Crystal record: HoGdPd8C2 (P6/mmm)

The starting structure is that of HoCo4B (P6/mmm), with the Ho on one of its sites replaced by Gd, Co replaced by Pd, and B replaced by C.

VASP relaxed the atoms and the lattice in PBE+U, with PBE PAW potentials (C, Pd, Gd, Ho_3), a 520 eV cutoff, Gaussian smearing of 0.1 eV, U = 6 eV on Gd f and 6×6×2 k-points along the computed cell's own vectors. The spins are collinear and spin–orbit coupling is left out, so no moment has an orbital part. An atom's moment is the part within a sphere round it, so the atoms' moments needn't add up to the cell's. In a test, a search of spin orders like the one below ended with antiparallel spins for three in four known antiferromagnets, and with parallel ones for seven in eight ferromagnets.

Computing times, on virtual CPUs of a shared Intel Xeon server
Method | k-points | Work | Runs | Total CPU time
PBE+U (VASP) | 6×6×2 | 1 cell of 24 atoms, relaxed | 7 | 17 h
A total includes any relaxation, mostly from another method's geometry, and further runs for band edges, spin states, other properties or references, whose cells and meshes can differ.

The 4f electrons of Ho are frozen in the core, as in Ho³⁺, so no computed moment includes theirs. By Hund's rules the free ion has 10 μB, from spin and orbit together, and a crystal's field can lower that. The PBE+U formation energy is against the pure elements, each relaxed by the same method, and has no fitted corrections. In a test on known compounds, such values lay typically 0.05 eV per atom from measured enthalpies, and over 0.18 in one case of ten. It doesn't show whether the crystal is stable against other compounds.

The crystal is hexagonal (P6/mmm). Its 24-atom cell in JSON:
{"lattice_angstrom": [[5.4663, 0.0, 0.0], [-2.7331, 4.7339, 0.0], [0.0, 0.0, 14.9392]], "species": ["C", "C", "C", "C", "Pd", "Pd", "Pd", "Pd", "Pd", "Pd", "Pd", "Pd", "Pd", "Pd", "Pd", "Pd", "Pd", "Pd", "Pd", "Pd", "Gd", "Gd", "Ho", "Ho"], "fractional": [[0.6667, 0.3333, 0.0], [0.3333, 0.6667, 0.0], [0.6667, 0.3333, 0.5], [0.3333, 0.6667, 0.5], [0.5, 0.5, 0.4042], [0.5, 0.0, 0.4042], [0.0, 0.5, 0.4042], [0.5, 0.5, 0.0958], [0.5, 0.0, 0.0958], [0.0, 0.5, 0.0958], [0.6667, 0.3333, 0.25], [0.3333, 0.6667, 0.25], [0.5, 0.5, 0.9042], [0.5, 0.0, 0.9042], [0.0, 0.5, 0.9042], [0.5, 0.5, 0.5958], [0.5, 0.0, 0.5958], [0.0, 0.5, 0.5958], [0.6667, 0.3333, 0.75], [0.3333, 0.6667, 0.75], [0.0, 0.0, 0.0], [0.0, 0.0, 0.5], [0.0, 0.0, 0.25], [0.0, 0.0, 0.75]]}

Spin moments in μB, without the 4f electrons of Ho, in the same order of atoms:
PBE+U: −0.01 −0.01 0.01 0.01 0.01 0.01 0.01 −0.01 −0.01 −0.01 0.00 0.00 −0.01 −0.01 −0.01 0.01 0.01 0.01 0.00 0.00 6.91 −6.91 0.00 0.00

Property | Method and value
Net spin moment of the 24-atom cell, without the 4f electrons of Ho | PBE+U gives 0.00 μB
Formation energy | PBE+U gives −0.232 eV/atom
Volume | PBE+U gives 16.11 Å³ per atom

In PBE+U the state given has antiparallel spins that cancel, and no gap or one of under 0.1 eV. Its spins started with sizes of 7 μB on Gd. The cell was doubled to hold this order. The crystal was first relaxed from a start with parallel spins, and two other patterns of signs were then tried at that geometry. The lower lay 3 meV per atom of Gd below the first state, so it was relaxed in its turn and is the one given. The first had parallel spins, with a net moment of 14.29 μB for this cell. So small a difference leaves the true order open. The relaxation kept the symmetry of the atoms and their starting spins. Any distortions of under 0.02 Å were then averaged out.